Relaxed structures: Zr4Al2CN

In Zr4Al2CN, one C atom in 4 was replaced by H or P. All runs used one cell of 32 atoms, in which the atoms and the lattice relaxed.

H substituting for C in Zr4Al2CN (P-3m1), 1 in 4, relaxed in PBEsol (VASP):
{"group": "P-3m1", "cell": {"a": 6.495, "c": 14.398}, "sites": [["Al", "2d", "1/3", "2/3", 0.7461], ["Al", "6i", 0.1672, 0.3344, 0.2524], ["C", "3e", 0, 0.5, 0], ["H", "1a", 0, 0, 0], ["N", "1b", 0, 0, 0.5], ["N", "3f", 0, 0.5, 0.5], ["Zr", "2d", "1/3", "2/3", 0.0888], ["Zr", "2d", "1/3", "2/3", 0.4142], ["Zr", "6i", 0.1665, 0.333, 0.5869], ["Zr", "6i", 0.173, 0.3461, 0.9082]]}
